Relaxed structures: Ir2RhGa6

One point defect at a time was put into Ir2RhGa6: Ga-on-Rh antisite; Ir vacancy. The perfect cell has 36 atoms. Its lattice was held, and the atoms relaxed.

Ir2RhGa6 (P-3m1), relaxed in r2SCAN:
{"group": "P-3m1", "cell": {"a": 4.161, "c": 10.098}, "sites": [["Ga", "2c", 0, 0, 0.2502], ["Ga", "2d", "1/3", "2/3", 0.081], ["Ga", "2d", "1/3", "2/3", 0.5835], ["Ir", "2d", "1/3", "2/3", 0.3319], ["Rh", "1a", 0, 0, 0]]}

Ir2RhGa6 (P-3m1), relaxed in PBEsol:
{"group": "P-3m1", "cell": {"a": 4.151, "c": 10.07}, "sites": [["Ga", "2c", 0, 0, 0.2499], ["Ga", "2d", "1/3", "2/3", 0.0807], ["Ga", "2d", "1/3", "2/3", 0.5837], ["Ir", "2d", "1/3", "2/3", 0.332], ["Rh", "1a", 0, 0, 0]]}

Ir2RhGa6 (P-3m1), relaxed in r2SCAN+SOC:
{"group": "P-3m1", "cell": {"a": 4.161, "c": 10.091}, "sites": [["Ga", "2c", 0, 0, 0.2507], ["Ga", "2d", "1/3", "2/3", 0.081], ["Ga", "2d", "1/3", "2/3", 0.5833], ["Ir", "2d", "1/3", "2/3", 0.3316], ["Rh", "1a", 0, 0, 0]]}

A neutral Ga-on-Rh antisite in Ir2RhGa6 (P-3m1), 36-atom cell, relaxed in r2SCAN:
{"group": "P-3m1", "cell": {"a": 8.322, "c": 10.098}, "sites": [["Ga", "1a", 0, 0, 0], ["Ga", "2c", 0, 0, 0.2569], ["Ga", "2d", "1/3", "2/3", 0.4172], ["Ga", "2d", "1/3", "2/3", 0.9204], ["Ga", "6i", 0.0001, 0.5, 0.2509], ["Ga", "6i", 0.1671, 0.3342, 0.5841], ["Ga", "6i", 0.1707, 0.3414, 0.0823], ["Ir", "2d", "1/3", "2/3", 0.6697], ["Ir", "6i", 0.1672, 0.3343, 0.3335], ["Rh", "3e", 0, 0.5, 0]]}

A neutral Ga-on-Rh antisite in Ir2RhGa6 (P-3m1), 36-atom cell, relaxed in PBEsol:
{"group": "P-3m1", "cell": {"a": 8.303, "c": 10.07}, "sites": [["Ga", "1a", 0, 0, 0], ["Ga", "2c", 0, 0, 0.2568], ["Ga", "2d", "1/3", "2/3", 0.4168], ["Ga", "2d", "1/3", "2/3", 0.9203], ["Ga", "6i", 0, 0.5, 0.7493], ["Ga", "6i", 0.1671, 0.3342, 0.5841], ["Ga", "6i", 0.1709, 0.3418, 0.0821], ["Ir", "2d", "1/3", "2/3", 0.6692], ["Ir", "6i", 0.1671, 0.3342, 0.3335], ["Rh", "3e", 0, 0.5, 0]]}

A neutral Ga-on-Rh antisite in Ir2RhGa6 (P-3m1), 36-atom cell, relaxed in r2SCAN+SOC:
{"group": "P-3m1", "cell": {"a": 8.323, "c": 10.091}, "sites": [["Ga", "1a", 0, 0, 0], ["Ga", "2c", 0, 0, 0.2573], ["Ga", "2d", "1/3", "2/3", 0.4172], ["Ga", "2d", "1/3", "2/3", 0.9203], ["Ga", "6i", 0.0001, 0.5, 0.2514], ["Ga", "6i", 0.1672, 0.3343, 0.5839], ["Ga", "6i", 0.1706, 0.3412, 0.0824], ["Ir", "2d", "1/3", "2/3", 0.6699], ["Ir", "6i", 0.1671, 0.3342, 0.3331], ["Rh", "3e", 0, 0.5, 0]]}

A neutral Ir vacancy in Ir2RhGa6 (P-3m1), 36-atom cell, relaxed in r2SCAN:
{"group": "P3m1", "cell": {"a": 8.322, "c": 10.098}, "sites": [["Ga", "1a", 0, 0, 0.1133], ["Ga", "1a", 0, 0, 0.5663], ["Ga", "1b", "1/3", "2/3", 0.2473], ["Ga", "1b", "1/3", "2/3", 0.7426], ["Ga", "1c", "2/3", "1/3", 0.4182], ["Ga", "1c", "2/3", "1/3", 0.9254], ["Ga", "3d", 0.1679, 0.3359, 0.4126], ["Ga", "3d", 0.1687, 0.3375, 0.9133], ["Ga", "3d", 0.3296, 0.1648, 0.2546], ["Ga", "3d", 0.3364, 0.1682, 0.7548], ["Ga", "3d", 0.5005, 0.0011, 0.585], ["Ga", "3d", 0.5014, 0.0029, 0.0771], ["Ir", "1c", "2/3", "1/3", 0.6707], ["Ir", "3d", 0.1625, 0.3249, 0.6619], ["Ir", "3d", 0.5003, 0.0006, 0.3305], ["Rh", "1b", "1/3", "2/3", 0.9975], ["Rh", "3d", 0.3181, 0.159, 0.0059]]}

A neutral Ir vacancy in Ir2RhGa6 (P-3m1), 36-atom cell, relaxed in PBEsol:
{"group": "P3m1", "cell": {"a": 8.303, "c": 10.07}, "sites": [["Ga", "1a", 0, 0, 0.1091], ["Ga", "1a", 0, 0, 0.5641], ["Ga", "1b", "1/3", "2/3", 0.2467], ["Ga", "1b", "1/3", "2/3", 0.7423], ["Ga", "1c", "2/3", "1/3", 0.4184], ["Ga", "1c", "2/3", "1/3", 0.9259], ["Ga", "3d", 0.1668, 0.3335, 0.4118], ["Ga", "3d", 0.1677, 0.3354, 0.9143], ["Ga", "3d", 0.3277, 0.1638, 0.2551], ["Ga", "3d", 0.3354, 0.1677, 0.7551], ["Ga", "3d", 0.5006, 0.0011, 0.5852], ["Ga", "3d", 0.5006, 0.0011, 0.0776], ["Ir", "1c", "2/3", "1/3", 0.6716], ["Ir", "3d", 0.1624, 0.3249, 0.6619], ["Ir", "3d", 0.5003, 0.0006, 0.3309], ["Rh", "1b", "1/3", "2/3", 0.996], ["Rh", "3d", 0.3209, 0.1604, 0.0063]]}

A neutral Ir vacancy in Ir2RhGa6 (P-3m1), 36-atom cell, relaxed in r2SCAN+SOC:
{"group": "P3m1", "cell": {"a": 8.323, "c": 10.091}, "sites": [["Ga", "1a", 0, 0, 0.1141], ["Ga", "1a", 0, 0, 0.5678], ["Ga", "1b", "1/3", "2/3", 0.2478], ["Ga", "1b", "1/3", "2/3", 0.7426], ["Ga", "1c", "2/3", "1/3", 0.4181], ["Ga", "1c", "2/3", "1/3", 0.9252], ["Ga", "3d", 0.1683, 0.3366, 0.4129], ["Ga", "3d", 0.1689, 0.3378, 0.9132], ["Ga", "3d", 0.3299, 0.1649, 0.2548], ["Ga", "3d", 0.3364, 0.1682, 0.7543], ["Ga", "3d", 0.5007, 0.0014, 0.5846], ["Ga", "3d", 0.5016, 0.0033, 0.0769], ["Ir", "1c", "2/3", "1/3", 0.6708], ["Ir", "3d", 0.1628, 0.3255, 0.6621], ["Ir", "3d", 0.5003, 0.0005, 0.3299], ["Rh", "1b", "1/3", "2/3", 0.998], ["Rh", "3d", 0.3175, 0.1588, 0.0058]]}
